Relaxed structures: Ge3Si

Biaxial strain was applied to Ge3Si in the (0001) plane. Positive strain is tensile. Indices refer to the conventional cell of the ordered crystal (R3m). On the cubic axes of the simpler crystal in which Si and Ge aren't told apart, (0001) is of the type {111}. The atoms and the rest of the lattice relaxed, so that the only stress is the imposed one.

Ge3Si (R3m), relaxed in AM05 (VASP):
{"group": "R3m", "cell": {"a": 3.983, "c": 19.506}, "sites": [["Ge", "3a", 0, 0, 0.3766], ["Ge", "3a", 0, 0, 0.8734], ["Ge", "3a", 0, 0, 0], ["Si", "3a", 0, 0, 0.5]]}

Ge3Si (R3m), relaxed in rMS-RPBEl (VASP):
{"group": "R3m", "cell": {"a": 3.99, "c": 19.496}, "sites": [["Ge", "3a", 0, 0, 0.0004], ["Ge", "3a", 0, 0, 0.3761], ["Ge", "3a", 0, 0, 0.8736], ["Si", "3a", 0, 0, 0.4999]]}

Ge3Si (R3m), relaxed in HSE06 (VASP):
{"group": "R3m", "cell": {"a": 3.969, "c": 19.446}, "sites": [["Ge", "3a", 0, 0, 0.1266], ["Ge", "3a", 0, 0, 0.6235], ["Ge", "3a", 0, 0, 0], ["Si", "3a", 0, 0, 0.5]]}

Ge3Si (R3m), relaxed in HSE12 (VASP):
{"group": "R3m", "cell": {"a": 3.958, "c": 19.396}, "sites": [["Ge", "3a", 0, 0, 0], ["Ge", "3a", 0, 0, 0.1265], ["Ge", "3a", 0, 0, 0.6235], ["Si", "3a", 0, 0, 0.5]]}

Ge3Si (R3m), relaxed in LDA (SIESTA):
{"group": "R3m", "cell": {"a": 3.96, "c": 19.388}, "sites": [["Ge", "3a", 0, 0, 0.3766], ["Ge", "3a", 0, 0, 0.8733], ["Ge", "3a", 0, 0, 0.9999], ["Si", "3a", 0, 0, 0.5001]]}

Ge3Si (R3m), -1% biaxial strain in the (0001) plane, relaxed in r2SCAN (VASP):
{"group": "R3m", "cell": {"a": 3.926, "c": 19.487}, "sites": [["Ge", "3a", 0, 0, 0.3768], ["Ge", "3a", 0, 0, 0.8737], ["Ge", "3a", 0, 0, 0.9997], ["Si", "3a", 0, 0, 0.4998]]}

Ge3Si (R3m), -1% biaxial strain in the (0001) plane, relaxed in PBEsol (Quantum ESPRESSO):
{"group": "R3m", "cell": {"a": 3.923, "c": 19.483}, "sites": [["Ge", "3a", 0, 0, 0.3769], ["Ge", "3a", 0, 0, 0.8737], ["Ge", "3a", 0, 0, 0.9996], ["Si", "3a", 0, 0, 0.4998]]}

Ge3Si (R3m), -1% biaxial strain in the (0001) plane, relaxed in AM05 (VASP):
{"group": "R3m", "cell": {"a": 3.943, "c": 19.583}, "sites": [["Ge", "3a", 0, 0, 0.0004], ["Ge", "3a", 0, 0, 0.1263], ["Ge", "3a", 0, 0, 0.6231], ["Si", "3a", 0, 0, 0.5002]]}

Ge3Si (R3m), -1% biaxial strain in the (0001) plane, relaxed in rMS-RPBEl (VASP):
{"group": "R3m", "cell": {"a": 3.95, "c": 19.572}, "sites": [["Ge", "3a", 0, 0, 0.1264], ["Ge", "3a", 0, 0, 0.6233], ["Ge", "3a", 0, 0, 0.9999], ["Si", "3a", 0, 0, 0.5004]]}

Ge3Si (R3m), -1% biaxial strain in the (0001) plane, relaxed in HSE06 (VASP):
{"group": "R3m", "cell": {"a": 3.929, "c": 19.513}, "sites": [["Ge", "3a", 0, 0, 0.3768], ["Ge", "3a", 0, 0, 0.8737], ["Ge", "3a", 0, 0, 0.9997], ["Si", "3a", 0, 0, 0.4998]]}

Ge3Si (R3m), -1% biaxial strain in the (0001) plane, relaxed in HSE12 (VASP):
{"group": "R3m", "cell": {"a": 3.919, "c": 19.465}, "sites": [["Ge", "3a", 0, 0, 0.3768], ["Ge", "3a", 0, 0, 0.8738], ["Ge", "3a", 0, 0, 0.9997], ["Si", "3a", 0, 0, 0.4998]]}

Ge3Si (R3m), -1% biaxial strain in the (0001) plane, relaxed in LDA (SIESTA):
{"group": "R3m", "cell": {"a": 3.92, "c": 19.464}, "sites": [["Ge", "3a", 0, 0, 0.0004], ["Ge", "3a", 0, 0, 0.1264], ["Ge", "3a", 0, 0, 0.6231], ["Si", "3a", 0, 0, 0.5002]]}

Ge3Si (R3m), +1% biaxial strain in the (0001) plane, relaxed in r2SCAN (VASP):
{"group": "R3m", "cell": {"a": 4.005, "c": 19.358}, "sites": [["Ge", "3a", 0, 0, 0.1268], ["Ge", "3a", 0, 0, 0.6237], ["Ge", "3a", 0, 0, 0.9997], ["Si", "3a", 0, 0, 0.4997]]}

Ge3Si (R3m), +1% biaxial strain in the (0001) plane, relaxed in PBEsol (Quantum ESPRESSO):
{"group": "R3m", "cell": {"a": 4.003, "c": 19.333}, "sites": [["Ge", "3a", 0, 0, 0.1269], ["Ge", "3a", 0, 0, 0.6238], ["Ge", "3a", 0, 0, 0.9997], ["Si", "3a", 0, 0, 0.4997]]}

Ge3Si (R3m), +1% biaxial strain in the (0001) plane, relaxed in AM05 (VASP):
{"group": "R3m", "cell": {"a": 4.023, "c": 19.433}, "sites": [["Ge", "3a", 0, 0, 0.1269], ["Ge", "3a", 0, 0, 0.6237], ["Ge", "3a", 0, 0, 0.9997], ["Si", "3a", 0, 0, 0.4997]]}

Ge3Si (R3m), +1% biaxial strain in the (0001) plane, relaxed in rMS-RPBEl (VASP):
{"group": "R3m", "cell": {"a": 4.03, "c": 19.442}, "sites": [["Ge", "3a", 0, 0, 0.0004], ["Ge", "3a", 0, 0, 0.3759], ["Ge", "3a", 0, 0, 0.8735], ["Si", "3a", 0, 0, 0.5002]]}

Ge3Si (R3m), +1% biaxial strain in the (0001) plane, relaxed in HSE06 (VASP):
{"group": "R3m", "cell": {"a": 4.008, "c": 19.383}, "sites": [["Ge", "3a", 0, 0, 0.1268], ["Ge", "3a", 0, 0, 0.6237], ["Ge", "3a", 0, 0, 0.9997], ["Si", "3a", 0, 0, 0.4997]]}

Ge3Si (R3m), +1% biaxial strain in the (0001) plane, relaxed in HSE12 (VASP):
{"group": "R3m", "cell": {"a": 3.998, "c": 19.332}, "sites": [["Ge", "3a", 0, 0, 0.1268], ["Ge", "3a", 0, 0, 0.6238], ["Ge", "3a", 0, 0, 0.9997], ["Si", "3a", 0, 0, 0.4997]]}

Ge3Si (R3m), +1% biaxial strain in the (0001) plane, relaxed in LDA (SIESTA):
{"group": "R3m", "cell": {"a": 4.0, "c": 19.313}, "sites": [["Ge", "3a", 0, 0, 0.127], ["Ge", "3a", 0, 0, 0.6237], ["Ge", "3a", 0, 0, 0.9997], ["Si", "3a", 0, 0, 0.4996]]}

Ge3Si (R3m), +2% biaxial strain in the (0001) plane, relaxed in r2SCAN (VASP):
{"group": "R3m", "cell": {"a": 4.045, "c": 19.298}, "sites": [["Ge", "3a", 0, 0, 0.1271], ["Ge", "3a", 0, 0, 0.624], ["Ge", "3a", 0, 0, 0.9994], ["Si", "3a", 0, 0, 0.4995]]}

Ge3Si (R3m), +2% biaxial strain in the (0001) plane, relaxed in PBEsol (Quantum ESPRESSO):
{"group": "R3m", "cell": {"a": 4.042, "c": 19.261}, "sites": [["Ge", "3a", 0, 0, 0.0007], ["Ge", "3a", 0, 0, 0.3759], ["Ge", "3a", 0, 0, 0.8728], ["Si", "3a", 0, 0, 0.5006]]}

Ge3Si (R3m), +2% biaxial strain in the (0001) plane, relaxed in AM05 (VASP):
{"group": "R3m", "cell": {"a": 4.062, "c": 19.362}, "sites": [["Ge", "3a", 0, 0, 0.1272], ["Ge", "3a", 0, 0, 0.624], ["Ge", "3a", 0, 0, 0.9993], ["Si", "3a", 0, 0, 0.4995]]}

Ge3Si (R3m), +2% biaxial strain in the (0001) plane, relaxed in rMS-RPBEl (VASP):
{"group": "R3m", "cell": {"a": 4.07, "c": 19.393}, "sites": [["Ge", "3a", 0, 0, 0.1268], ["Ge", "3a", 0, 0, 0.6242], ["Ge", "3a", 0, 0, 0.9995], ["Si", "3a", 0, 0, 0.4995]]}

Ge3Si (R3m), +2% biaxial strain in the (0001) plane, relaxed in HSE06 (VASP):
{"group": "R3m", "cell": {"a": 4.048, "c": 19.315}, "sites": [["Ge", "3a", 0, 0, 0.127], ["Ge", "3a", 0, 0, 0.624], ["Ge", "3a", 0, 0, 0.9995], ["Si", "3a", 0, 0, 0.4995]]}

Ge3Si (R3m), +2% biaxial strain in the (0001) plane, relaxed in HSE12 (VASP):
{"group": "R3m", "cell": {"a": 4.037, "c": 19.259}, "sites": [["Ge", "3a", 0, 0, 0.0005], ["Ge", "3a", 0, 0, 0.3759], ["Ge", "3a", 0, 0, 0.873], ["Si", "3a", 0, 0, 0.5005]]}

Ge3Si (R3m), +2% biaxial strain in the (0001) plane, relaxed in LDA (SIESTA):
{"group": "R3m", "cell": {"a": 4.039, "c": 19.241}, "sites": [["Ge", "3a", 0, 0, 0.0006], ["Ge", "3a", 0, 0, 0.376], ["Ge", "3a", 0, 0, 0.8727], ["Si", "3a", 0, 0, 0.5006]]}

Ge3Si (R3m), +2% biaxial strain in the (0001) plane, other dimensions held, relaxed in r2SCAN (VASP):
{"group": "R3m", "cell": {"a": 4.045, "c": 19.422}, "sites": [["Ge", "3a", 0, 0, 0.1269], ["Ge", "3a", 0, 0, 0.6239], ["Ge", "3a", 0, 0, 0.9995], ["Si", "3a", 0, 0, 0.4997]]}

Ge3Si (R3m), +2% biaxial strain in the (0001) plane, other dimensions held, relaxed in PBEsol (Quantum ESPRESSO):
{"group": "R3m", "cell": {"a": 4.042, "c": 19.407}, "sites": [["Ge", "3a", 0, 0, 0.0005], ["Ge", "3a", 0, 0, 0.3761], ["Ge", "3a", 0, 0, 0.873], ["Si", "3a", 0, 0, 0.5004]]}

Ge3Si (R3m), +2% biaxial strain in the (0001) plane, other dimensions held, relaxed in AM05 (VASP):
{"group": "R3m", "cell": {"a": 4.062, "c": 19.506}, "sites": [["Ge", "3a", 0, 0, 0.127], ["Ge", "3a", 0, 0, 0.6238], ["Ge", "3a", 0, 0, 0.9995], ["Si", "3a", 0, 0, 0.4996]]}

Ge3Si (R3m), +2% biaxial strain in the (0001) plane, other dimensions held, relaxed in rMS-RPBEl (VASP):
{"group": "R3m", "cell": {"a": 4.07, "c": 19.501}, "sites": [["Ge", "3a", 0, 0, 0.1267], ["Ge", "3a", 0, 0, 0.6241], ["Ge", "3a", 0, 0, 0.9995], ["Si", "3a", 0, 0, 0.4997]]}

Ge3Si (R3m), +2% biaxial strain in the (0001) plane, other dimensions held, relaxed in HSE06 (VASP):
{"group": "R3m", "cell": {"a": 4.048, "c": 19.441}, "sites": [["Ge", "3a", 0, 0, 0.1269], ["Ge", "3a", 0, 0, 0.6239], ["Ge", "3a", 0, 0, 0.9996], ["Si", "3a", 0, 0, 0.4997]]}

Ge3Si (R3m), +2% biaxial strain in the (0001) plane, other dimensions held, relaxed in HSE12 (VASP):
{"group": "R3m", "cell": {"a": 4.037, "c": 19.396}, "sites": [["Ge", "3a", 0, 0, 0.0004], ["Ge", "3a", 0, 0, 0.3761], ["Ge", "3a", 0, 0, 0.8731], ["Si", "3a", 0, 0, 0.5003]]}

Ge3Si (R3m), +2% biaxial strain in the (0001) plane, other dimensions held, relaxed in LDA (SIESTA):
{"group": "R3m", "cell": {"a": 4.039, "c": 19.388}, "sites": [["Ge", "3a", 0, 0, 0.0005], ["Ge", "3a", 0, 0, 0.3762], ["Ge", "3a", 0, 0, 0.8729], ["Si", "3a", 0, 0, 0.5004]]}
